NbNiV2Si4 (Pmm2)

NbNiV2Si4 was built from HfZrTi2Si4 (Pmm2; itself made from TiSi by substitution) by replacing Ti by V, then replacing Hf by Nb, then replacing Zr by Ni.

How was it computed?
We optimised the atoms and lattice with plane-wave PBEsol in VASP, keeping the symmetry.

Computing times, on virtual CPUs of a shared server
Method | k-points | One run
PBEsol (VASP) | 10×5×7 | not given
r2SCAN (GPAW) | 10×5×7 | 8 min on 2 CPUs
One run is the wall time to compute the 8-atom cell from scratch, at fixed geometry with those k-points, plus any analysis of its bands, orbitals and charges, which differs between methods.

The density of states is a broadened average over interpolated bands, and can be 20% or more from the value at the Fermi level itself. The properties listed below are for a state with no moment on Ni.

Where are the atoms?
The crystal is orthorhombic (Pmm2). Its primitive cell in POSCAR format:
NbNiV2Si4
1.0
3.3114 0 0
0 7.2766 0
0 0 4.3619
Si V Ni Nb
4 2 1 1
Direct
0 0.7659 0.6241
0 0.2341 0.6241
0.5 0.2313 0.0696
0.5 0.7687 0.0696
0 0.5 0.0082
0.5 0 0.5031
0 0 0.0069
0.5 0.5 0.5005

What does the calculation predict?
Formation energy (eV/atom): PBEsol gives −0.408
Volume per atom (Å³): PBEsol gives 13.14
Density of states at E_F (states/eV per atom): PBEsol gives 0.48

It has no band gap in PBEsol, and the states at the Fermi level are mainly V d. The machine-learned potential SevenNet-0 has no result, as it relaxes the parent to another structure.